C2I4S2 (P21/c)

C2I4S2 was derived from C2Cl4S2 (P21/c) by replacing Cl by I.

Structure relaxed by rVV10 in our DFT code. Also run on that structure: G0W0@PBEsol (VASP).

Computing times, on virtual CPUs of a shared AMD EPYC server
Method | k-points | One run
rVV10 (our DFT code) | 4×4×3 | 81 s on 1 CPU
r2SCAN+D3(BJ) (our DFT code) | 4×4×3 | 42 s on 2 CPUs
mBEEF (VASP) | 4×4×3 | not given
ωB97X (VASP) | 2×2×2 | not given
HSE06+D3(BJ) (our DFT code) | 3×3×2 | 1.8 min on 2 CPUs
G0W0@PBEsol (VASP) | 2×2×2 | not given
evGW0@r2SCAN (VASP) | 2×2×1 | not given
One run is the wall time to compute the 16-atom cell from scratch, at fixed geometry with those k-points, plus any analysis of its bands, orbitals and charges, which differs between methods. Semilocal runs correct the energies, forces and stresses of HSE06+D3(BJ) (our DFT code) for a coarse k-mesh, and a single run's time leaves them out.

The cell's proportions changed by 35% as it relaxed. The G0W0@PBEsol k-mesh misses a band edge, which was reached by a step of 0.62 eV along the rVV10 bands. Spin-orbit coupling is left out of the properties listed below, though the crystal holds I. The formation energy's elemental references include diamond-cubic C, the I2 molecule and the S8 molecule.

Band gap (eV): rVV10 gives 1.21, G0W0@PBEsol gives 2.43
Formation energy (eV/atom): rVV10 gives 0.192
Volume per atom (Å³): rVV10 gives 30.15
Harmonic-mean electron mass (m_e): rVV10 gives 0.643

In rVV10 the gap is indirect; the valence edge is mainly I p; the conduction edge is mainly I p and C s. The self-consistent evGW0@r2SCAN in the program VASP gives a band gap of 2.88 eV. ωB97X typically makes a semiconductor's gap 4.2 eV too wide. The hybrid ωB97X in the program VASP disagrees on the band gap, giving 7.03 eV.

At 0 K, rVV10 finds almost no stiffness against one strain. In rVV10 it is unstable against its elements.

The crystal is monoclinic (P21/c). Its primitive cell in fractional coordinates:
a, b, c = 6.428, 6.558, 11.472 Å; α, β, γ = 90°, 85.87°, 90°
C 0.1333 0.5677 0.5592
C 0.8667 0.4323 0.4408
C 0.8667 0.0677 0.9408
C 0.1333 0.9323 0.0592
S 0.142 0.015 0.9085
S 0.858 0.985 0.0915
S 0.858 0.515 0.5915
S 0.142 0.485 0.4085
I 0.2312 0.6107 0.0897
I 0.7688 0.3893 0.9103
I 0.7688 0.1107 0.4103
I 0.2312 0.8893 0.5897
I 0.3398 0.1174 0.1737
I 0.6602 0.8826 0.8263
I 0.6602 0.6174 0.3263
I 0.3398 0.3826 0.6737